Monoclinic YHf2Zr3N6 from first principles

The starting structure is a calculated one from the Alexandria database (agm004602156).

How was it computed?
r2SCAN: meta-GGA DFT (our DFT code), gave the structure
PBEsol: plane-wave DFT (our DFT code), relaxed for itself
SevenNet-l3i5: machine-learned potential, relaxed for itself

Computing times, on virtual CPUs of a shared AMD EPYC server
Method | k-points | One run
r2SCAN (our DFT code) | 9×5×9 | 2.8 min on 1 CPU
r2SCAN (VASP) | 9×5×9 | not given
PBEsol (our DFT code) | 9×5×9 | 73 s on 2 CPUs
r2SCAN+D3(BJ) (our DFT code) | 9×5×9 | 2 min on 1 CPU
HSE06 (our DFT code) | 9×5×9 | 3.5 min on 12 CPUs
HISS (our DFT code) | 9×5×9 | 3.1 min on 12 CPUs
SevenNet-l3i5 | n/a | under 1 s on 1 CPU
One run is the wall time to compute the 12-atom cell from scratch, at fixed geometry with those k-points, plus any analysis of its bands, orbitals and charges, which differs between methods.

The density of states is a broadened average over interpolated bands, and can be 20% or more from the value at the Fermi level itself.

What does the calculation predict?
Property | Method and value
Formation energy (eV/atom) | r2SCAN gives −1.928, PBEsol gives −1.903, SevenNet-l3i5 gives −1.731
Volume per atom (Å³) | r2SCAN gives 12.25, PBEsol gives 12.00, SevenNet-l3i5 gives 12.45
Bulk modulus (GPa) | PBEsol gives 255, SevenNet-l3i5 gives 242
Density of states within 0.4 eV of E_F (states/eV per atom) | r2SCAN gives 0.29, PBEsol gives 0.29
Shear modulus (GPa) | PBEsol gives 159, SevenNet-l3i5 gives 122

It has no band gap in r2SCAN, and the states at the Fermi level are mainly Zr d and Hf d. It has none in HSE06 or HISS either.

What is known of its stability?
At 0 K, PBEsol finds no imaginary vibration at the zone centre.

Where are the atoms?
The crystal is monoclinic (C2/m). Its primitive cell in extended XYZ format, in Å:
12
Lattice="0 3.2543 0 1.5023 0 -6.3596 -7.1025 -1.6271 -0.0023" pbc="T T T"
N -4.07 1.627 -2.69
N -1.53 0 -3.672
N -3.312 1.627 -5.766
N -2.288 0 -0.596
N 0.336 1.627 -1.673
N -5.936 0 -4.689
Y 0 0 0
Zr 0.751 0 -3.18
Zr -1.112 1.627 -5.291
Zr -4.488 0 -1.071
Hf -1.873 1.627 -2.13
Hf -3.727 0 -4.232